Relaxed structures: SnGe2SeTe2

One point defect at a time was put into SnGe2SeTe2: Se vacancy; Sn vacancy; Te interstitial. The perfect cell has 24 atoms. Its lattice was held, and the atoms relaxed.

A neutral Se vacancy in SnGe2SeTe2 (P3m1), 24-atom cell, relaxed in PBEsol (GPAW):
{"group": "P3m1", "cell": {"a": 8.34, "c": 10.429}, "sites": [["Ge", "1a", 0, 0, 0.6634], ["Ge", "1c", "2/3", "1/3", 0.9972], ["Ge", "3d", 0.166, 0.3319, 0.9982], ["Ge", "3d", 0.505, 0.01, 0.6567], ["Se", "3d", 0.5024, 0.0047, 0.1693], ["Sn", "1b", "1/3", "2/3", 0.309], ["Sn", "3d", 0.2868, 0.1434, 0.2843], ["Te", "1b", "1/3", "2/3", 0.8573], ["Te", "1c", "2/3", "1/3", 0.499], ["Te", "3d", 0.1659, 0.3318, 0.5174], ["Te", "3d", 0.3342, 0.1671, 0.8499]]}

A neutral Sn vacancy in SnGe2SeTe2 (P3m1), 24-atom cell, relaxed in PBEsol (GPAW):
{"group": "P3m1", "cell": {"a": 8.34, "c": 10.429}, "sites": [["Ge", "1b", "1/3", "2/3", 0.0162], ["Ge", "1c", "2/3", "1/3", 0.6608], ["Ge", "3d", 0.165, 0.33, 0.6579], ["Ge", "3d", 0.3376, 0.1688, 0.9893], ["Se", "1c", "2/3", "1/3", 0.162], ["Se", "3d", 0.1726, 0.3451, 0.1617], ["Sn", "3d", 0.0052, 0.5026, 0.3033], ["Te", "1a", 0, 0, 0.8459], ["Te", "1b", "1/3", "2/3", 0.5138], ["Te", "3d", 0.3285, 0.1642, 0.5125], ["Te", "3d", 0.5007, 0.0015, 0.8464]]}

A neutral Te interstitial in SnGe2SeTe2 (P3m1), 24-atom cell, relaxed in PBEsol (GPAW):
25
Lattice="-8.3398 0 0 4.1699 7.2225 0 0 0 -10.4285" pbc="T T T"
Ge -3.942 7.092 -10.369
Ge -6.239 3.603 -10.145
Te -4.133 2.387 -8.927
Te 0.052 2.37 -8.909
Te 2.144 5.993 -8.908
Te -1.935 5.932 -8.826
Ge 0.1 4.758 -7.188
Ge -6.301 1.259 -7.065
Ge -4.24 4.829 -7.065
Ge -2.085 1.204 -7.03
Te -1.979 3.684 -5.729
Te -0.009 7.095 -5.729
Te -6.236 3.601 -5.592
Te -0.028 0.017 -5.476
Sn -2.081 6.017 -3.439
Te -3.42 1.975 -3.268
Sn -0.484 2.38 -3.271
Sn 1.869 6.453 -3.271
Sn -5.886 3.398 -2.477
Se -0.152 4.903 -1.766
Se -6.339 0.825 -1.566
Se -3.884 5.079 -1.567
Se -1.652 0.954 -1.12
Ge -2.08 3.703 -0.079
Ge -0.076 7.173 -0.078
